Relaxed structures: TiIrCoAl

Hydrostatic pressure was applied to TiIrCoAl. The atoms and the lattice relaxed at each pressure.

TiIrCoAl (F-43m), spin-polarized, relaxed in WC (GPAW):
{"group": "F-43m", "cell": {"a": 5.966}, "sites": [["Al", "4b", 0, 0, 0.5], ["Co", "4c", 0.25, 0.25, 0.25], ["Ir", "4d", 0.25, 0.25, 0.75], ["Ti", "4a", 0, 0, 0]]}

TiIrCoAl (F-43m), spin-polarized, relaxed in MS-PBEl (VASP):
{"group": "F-43m", "cell": {"a": 5.998}, "sites": [["Al", "4b", 0, 0, 0.5], ["Co", "4c", 0.25, 0.25, 0.25], ["Ir", "4d", 0.25, 0.25, 0.75], ["Ti", "4a", 0, 0, 0]]}

TiIrCoAl (F-43m), spin-polarized, relaxed in r2SCAN+rVV10 (our DFT code):
{"group": "F-43m", "cell": {"a": 5.977}, "sites": [["Al", "4b", 0, 0, 0.5], ["Co", "4c", 0.25, 0.25, 0.25], ["Ir", "4d", 0.25, 0.25, 0.75], ["Ti", "4a", 0, 0, 0]]}

TiIrCoAl (F-43m), spin-polarized, relaxed in HSE06 (our DFT code):
{"group": "F-43m", "cell": {"a": 6.006}, "sites": [["Al", "4b", 0, 0, 0.5], ["Co", "4c", 0.25, 0.25, 0.25], ["Ir", "4d", 0.25, 0.25, 0.75], ["Ti", "4a", 0, 0, 0]]}

TiIrCoAl (F-43m), at 4 GPa, spin-polarized, relaxed in r2SCAN (our DFT code):
{"group": "F-43m", "cell": {"a": 5.955}, "sites": [["Al", "4b", 0, 0, 0.5], ["Co", "4c", 0.25, 0.25, 0.25], ["Ir", "4d", 0.25, 0.25, 0.75], ["Ti", "4a", 0, 0, 0]]}

TiIrCoAl (F-43m), at 4 GPa, spin-polarized, relaxed in PBEsol (our DFT code):
{"group": "F-43m", "cell": {"a": 5.916}, "sites": [["Al", "4b", 0, 0, 0.5], ["Co", "4c", 0.25, 0.25, 0.25], ["Ir", "4d", 0.25, 0.25, 0.75], ["Ti", "4a", 0, 0, 0]]}

TiIrCoAl (F-43m), at 4 GPa, spin-polarized, relaxed in WC (GPAW):
{"group": "F-43m", "cell": {"a": 5.931}, "sites": [["Al", "4b", 0, 0, 0.5], ["Co", "4c", 0.25, 0.25, 0.25], ["Ir", "4d", 0.25, 0.25, 0.75], ["Ti", "4a", 0, 0, 0]]}

TiIrCoAl (F-43m), at 4 GPa, spin-polarized, relaxed in MS-PBEl (VASP):
{"group": "F-43m", "cell": {"a": 5.96}, "sites": [["Al", "4b", 0, 0, 0.5], ["Co", "4c", 0.25, 0.25, 0.25], ["Ir", "4d", 0.25, 0.25, 0.75], ["Ti", "4a", 0, 0, 0]]}

TiIrCoAl (F-43m), at 4 GPa, spin-polarized, relaxed in r2SCAN+rVV10 (our DFT code):
{"group": "F-43m", "cell": {"a": 5.941}, "sites": [["Al", "4b", 0, 0, 0.5], ["Co", "4c", 0.25, 0.25, 0.25], ["Ir", "4d", 0.25, 0.25, 0.75], ["Ti", "4a", 0, 0, 0]]}

TiIrCoAl (F-43m), at 4 GPa, spin-polarized, relaxed in HSE06 (our DFT code):
{"group": "F-43m", "cell": {"a": 5.968}, "sites": [["Al", "4b", 0, 0, 0.5], ["Co", "4c", 0.25, 0.25, 0.25], ["Ir", "4d", 0.25, 0.25, 0.75], ["Ti", "4a", 0, 0, 0]]}

TiIrCoAl (F-43m), at 8 GPa, spin-polarized, relaxed in r2SCAN (our DFT code):
{"group": "F-43m", "cell": {"a": 5.921}, "sites": [["Al", "4b", 0, 0, 0.5], ["Co", "4c", 0.25, 0.25, 0.25], ["Ir", "4d", 0.25, 0.25, 0.75], ["Ti", "4a", 0, 0, 0]]}

TiIrCoAl (F-43m), at 8 GPa, spin-polarized, relaxed in PBEsol (our DFT code):
{"group": "F-43m", "cell": {"a": 5.884}, "sites": [["Al", "4b", 0, 0, 0.5], ["Co", "4c", 0.25, 0.25, 0.25], ["Ir", "4d", 0.25, 0.25, 0.75], ["Ti", "4a", 0, 0, 0]]}

TiIrCoAl (F-43m), at 8 GPa, spin-polarized, relaxed in WC (GPAW):
{"group": "F-43m", "cell": {"a": 5.898}, "sites": [["Al", "4b", 0, 0, 0.5], ["Co", "4c", 0.25, 0.25, 0.25], ["Ir", "4d", 0.25, 0.25, 0.75], ["Ti", "4a", 0, 0, 0]]}

TiIrCoAl (F-43m), at 8 GPa, spin-polarized, relaxed in MS-PBEl (VASP):
{"group": "F-43m", "cell": {"a": 5.926}, "sites": [["Al", "4b", 0, 0, 0.5], ["Co", "4c", 0.25, 0.25, 0.25], ["Ir", "4d", 0.25, 0.25, 0.75], ["Ti", "4a", 0, 0, 0]]}

TiIrCoAl (F-43m), at 8 GPa, spin-polarized, relaxed in r2SCAN+rVV10 (our DFT code):
{"group": "F-43m", "cell": {"a": 5.908}, "sites": [["Al", "4b", 0, 0, 0.5], ["Co", "4c", 0.25, 0.25, 0.25], ["Ir", "4d", 0.25, 0.25, 0.75], ["Ti", "4a", 0, 0, 0]]}

TiIrCoAl (F-43m), at 8 GPa, spin-polarized, relaxed in HSE06 (our DFT code):
{"group": "F-43m", "cell": {"a": 5.933}, "sites": [["Al", "4b", 0, 0, 0.5], ["Co", "4c", 0.25, 0.25, 0.25], ["Ir", "4d", 0.25, 0.25, 0.75], ["Ti", "4a", 0, 0, 0]]}

TiIrCoAl (F-43m), at 12 GPa, spin-polarized, relaxed in r2SCAN (our DFT code):
{"group": "F-43m", "cell": {"a": 5.89}, "sites": [["Al", "4b", 0, 0, 0.5], ["Co", "4c", 0.25, 0.25, 0.25], ["Ir", "4d", 0.25, 0.25, 0.75], ["Ti", "4a", 0, 0, 0]]}

TiIrCoAl (F-43m), at 12 GPa, spin-polarized, relaxed in PBEsol (our DFT code):
{"group": "F-43m", "cell": {"a": 5.854}, "sites": [["Al", "4b", 0, 0, 0.5], ["Co", "4c", 0.25, 0.25, 0.25], ["Ir", "4d", 0.25, 0.25, 0.75], ["Ti", "4a", 0, 0, 0]]}

TiIrCoAl (F-43m), at 12 GPa, spin-polarized, relaxed in WC (GPAW):
{"group": "F-43m", "cell": {"a": 5.868}, "sites": [["Al", "4b", 0, 0, 0.5], ["Co", "4c", 0.25, 0.25, 0.25], ["Ir", "4d", 0.25, 0.25, 0.75], ["Ti", "4a", 0, 0, 0]]}

TiIrCoAl (F-43m), at 12 GPa, spin-polarized, relaxed in MS-PBEl (VASP):
{"group": "F-43m", "cell": {"a": 5.894}, "sites": [["Al", "4b", 0, 0, 0.5], ["Co", "4c", 0.25, 0.25, 0.25], ["Ir", "4d", 0.25, 0.25, 0.75], ["Ti", "4a", 0, 0, 0]]}

TiIrCoAl (F-43m), at 12 GPa, spin-polarized, relaxed in r2SCAN+rVV10 (our DFT code):
{"group": "F-43m", "cell": {"a": 5.877}, "sites": [["Al", "4b", 0, 0, 0.5], ["Co", "4c", 0.25, 0.25, 0.25], ["Ir", "4d", 0.25, 0.25, 0.75], ["Ti", "4a", 0, 0, 0]]}

TiIrCoAl (F-43m), at 12 GPa, spin-polarized, relaxed in HSE06 (our DFT code):
{"group": "F-43m", "cell": {"a": 5.9}, "sites": [["Al", "4b", 0, 0, 0.5], ["Co", "4c", 0.25, 0.25, 0.25], ["Ir", "4d", 0.25, 0.25, 0.75], ["Ti", "4a", 0, 0, 0]]}

TiIrCoAl (F-43m), at 16 GPa, spin-polarized, relaxed in r2SCAN (our DFT code):
{"group": "F-43m", "cell": {"a": 5.86}, "sites": [["Al", "4b", 0, 0, 0.5], ["Co", "4c", 0.25, 0.25, 0.25], ["Ir", "4d", 0.25, 0.25, 0.75], ["Ti", "4a", 0, 0, 0]]}

TiIrCoAl (F-43m), at 16 GPa, spin-polarized, relaxed in PBEsol (our DFT code):
{"group": "F-43m", "cell": {"a": 5.826}, "sites": [["Al", "4b", 0, 0, 0.5], ["Co", "4c", 0.25, 0.25, 0.25], ["Ir", "4d", 0.25, 0.25, 0.75], ["Ti", "4a", 0, 0, 0]]}

TiIrCoAl (F-43m), at 16 GPa, spin-polarized, relaxed in WC (GPAW):
{"group": "F-43m", "cell": {"a": 5.84}, "sites": [["Al", "4b", 0, 0, 0.5], ["Co", "4c", 0.25, 0.25, 0.25], ["Ir", "4d", 0.25, 0.25, 0.75], ["Ti", "4a", 0, 0, 0]]}

TiIrCoAl (F-43m), at 16 GPa, spin-polarized, relaxed in MS-PBEl (VASP):
{"group": "F-43m", "cell": {"a": 5.864}, "sites": [["Al", "4b", 0, 0, 0.5], ["Co", "4c", 0.25, 0.25, 0.25], ["Ir", "4d", 0.25, 0.25, 0.75], ["Ti", "4a", 0, 0, 0]]}

TiIrCoAl (F-43m), at 16 GPa, spin-polarized, relaxed in r2SCAN+rVV10 (our DFT code):
{"group": "F-43m", "cell": {"a": 5.848}, "sites": [["Al", "4b", 0, 0, 0.5], ["Co", "4c", 0.25, 0.25, 0.25], ["Ir", "4d", 0.25, 0.25, 0.75], ["Ti", "4a", 0, 0, 0]]}

TiIrCoAl (F-43m), at 16 GPa, spin-polarized, relaxed in HSE06 (our DFT code):
{"group": "F-43m", "cell": {"a": 5.87}, "sites": [["Al", "4b", 0, 0, 0.5], ["Co", "4c", 0.25, 0.25, 0.25], ["Ir", "4d", 0.25, 0.25, 0.75], ["Ti", "4a", 0, 0, 0]]}
